Relaxed structures from a DFT study of B on P's site in InP (F-43m)

They can include metastable forms and reference structures, such as a clean host or a free molecule. Learned potentials proposed many of the starting structures, and made any amorphous part.

A periodic cell (BIn27P26), relaxed in DD-RSH-CAM:
54
Lattice="-8.8286 0 8.8286 0 8.8286 8.8286 -8.8286 8.8286 0" pbc="T T T"
In -11.735 8.84 2.931
In -8.829 5.902 2.956
P -4.412 4.398 4.415
P -7.33 7.356 4.411
P -10.222 10.321 4.355
In -8.843 2.943 5.916
In -2.937 2.966 5.891
In -11.761 5.893 5.895
In -5.872 5.899 5.893
In -14.723 8.837 5.916
In -8.804 8.837 5.87
P -7.356 4.415 7.376
P -10.307 7.392 7.354
P -4.406 7.359 7.365
P -13.303 10.32 7.433
P -7.341 10.306 7.353
P -10.289 13.225 7.369
In -11.734 2.941 8.817
In -14.698 5.902 8.83
In -8.839 5.914 8.82
In -2.936 5.899 8.828
In -5.878 8.841 8.836
In -8.812 11.766 8.845
In -11.79 8.839 8.857
In -17.503 8.957 8.963
In -14.902 11.766 9.015
P -10.272 4.408 10.307
P -13.252 7.363 10.332
P -7.347 7.358 10.309
B -16.178 10.212 10.307
P -10.303 10.306 10.316
P -4.393 10.305 10.301
P -13.253 13.237 10.313
P -7.35 13.251 10.307
P -10.275 16.189 10.284
In -17.451 11.767 11.601
In -14.853 8.956 11.653
In -11.764 5.899 11.783
In -8.82 8.84 11.778
In -11.791 11.771 11.801
In -5.889 11.765 11.767
In -14.686 14.746 11.797
P -10.293 7.359 13.249
P -13.258 10.256 13.23
P -16.166 13.243 13.243
P -7.356 10.305 13.262
P -10.295 13.24 13.253
P -13.214 16.221 13.266
In -8.83 5.899 14.719
In -11.764 8.854 14.721
In -14.68 11.772 14.701
P -10.267 10.254 16.215
P -13.226 13.241 16.195
P -16.197 16.182 16.204

A periodic cell (BIn27P26, charge -1, atomic moments summing to 0.6 μB), relaxed in r2SCAN+rVV10:
54
Lattice="-8.8286 0 8.8286 0 8.8286 8.8286 -8.8286 8.8286 0" pbc="T T T"
In -8.845 5.902 2.955
P -4.412 4.404 4.411
P -7.334 7.363 4.39
P -10.257 10.302 4.364
In -8.836 2.937 5.923
In -2.945 2.94 5.882
In -5.895 5.891 5.88
In -14.728 8.822 5.917
In -8.821 8.818 5.86
P -4.408 7.347 7.347
P -7.359 10.291 7.349
P -7.334 4.395 7.381
P -10.308 7.366 7.356
P -13.291 10.315 7.406
P -10.301 13.23 7.35
In -11.746 2.935 8.814
In -14.705 5.907 8.812
In -8.837 5.876 8.816
In -11.796 8.826 8.839
In -5.884 8.825 8.822
In -8.822 11.774 8.83
In -11.772 14.718 8.835
In -17.499 8.973 8.994
In -14.901 11.689 9.02
P -10.277 4.388 10.313
P -7.358 7.343 10.299
P -13.269 7.369 10.324
B -16.177 10.266 10.289
P -10.299 10.294 10.301
P -4.415 10.292 10.298
P -13.264 13.222 10.284
P -7.358 13.254 10.299
P -10.283 16.189 10.274
In -14.885 8.979 11.61
In -17.482 11.685 11.6
In -11.773 5.894 11.756
In -8.828 8.826 11.775
In -11.799 11.766 11.78
In -5.894 11.773 11.766
In -14.706 14.706 11.784
In -11.757 17.644 11.761
P -10.308 7.347 13.246
P -13.273 10.253 13.209
P -16.206 13.221 13.218
P -7.358 10.295 13.252
P -10.303 13.218 13.251
P -13.241 16.192 13.255
In -8.817 5.893 14.711
In -11.772 8.866 14.711
In -14.707 11.766 14.678
In -11.772 14.707 14.716
P -10.272 10.249 16.216
P -13.244 13.219 16.181
P -16.219 16.188 16.204
